Relaxed structures: TaNbC2

In TaNbC2, one C atom in 16 (next to 3 Nb and 2 Ta) was replaced by O, S or Cl. All runs used one cell of 32 atoms, in which the atoms and the lattice relaxed.

O substituting for C (next to 3 Nb and 2 Ta) in TaNbC2 (P-6m2), 1 in 16, relaxed in LDA (VASP):
{"group": "P-6m2", "cell": {"a": 7.321, "c": 8.754}, "sites": [["C", "1b", 0, 0, 0.5], ["C", "2h", "1/3", "2/3", 0.2503], ["C", "3j", 0.5036, 0.0071, 0], ["C", "3k", 0.5007, 0.0014, 0.5], ["C", "6n", 0.3301, 0.165, 0.2498], ["Nb", "1c", "1/3", "2/3", 0], ["Nb", "1d", "1/3", "2/3", 0.5], ["Nb", "3j", 0.3333, 0.1666, 0], ["Nb", "3k", 0.3355, 0.1677, 0.5], ["O", "1a", 0, 0, 0], ["Ta", "2g", 0, 0, 0.2601], ["Ta", "6n", 0.5004, 0.0007, 0.2495]]}

S substituting for C (next to 3 Nb and 2 Ta) in TaNbC2 (P-6m2), 1 in 16, relaxed in LDA (VASP):
{"group": "P-6m2", "cell": {"a": 7.39, "c": 8.824}, "sites": [["C", "1b", 0, 0, 0.5], ["C", "2h", "1/3", "2/3", 0.2513], ["C", "3j", 0.005, 0.5025, 0], ["C", "3k", 0.5002, 0.0004, 0.5], ["C", "6n", 0.3358, 0.1679, 0.2513], ["Nb", "1c", "1/3", "2/3", 0], ["Nb", "1d", "1/3", "2/3", 0.5], ["Nb", "3j", 0.3589, 0.1795, 0], ["Nb", "3k", 0.3364, 0.1682, 0.5], ["S", "1a", 0, 0, 0], ["Ta", "2g", 0, 0, 0.2667], ["Ta", "6n", 0.0006, 0.5003, 0.2512]]}

Cl substituting for C (next to 3 Nb and 2 Ta) in TaNbC2 (P-6m2), 1 in 16, relaxed in LDA (VASP):
{"group": "P-6m2", "cell": {"a": 7.415, "c": 8.839}, "sites": [["C", "1b", 0, 0, 0.5], ["C", "2h", "1/3", "2/3", 0.2528], ["C", "3j", 0.0193, 0.5096, 0], ["C", "3k", 0.5011, 0.0023, 0.5], ["C", "6n", 0.3341, 0.1671, 0.2477], ["Cl", "1a", 0, 0, 0], ["Nb", "1c", "1/3", "2/3", 0], ["Nb", "1d", "1/3", "2/3", 0.5], ["Nb", "3j", 0.3996, 0.1998, 0], ["Nb", "3k", 0.3367, 0.1684, 0.5], ["Ta", "2g", 0, 0, 0.2747], ["Ta", "6n", 0.0026, 0.5013, 0.2527]]}
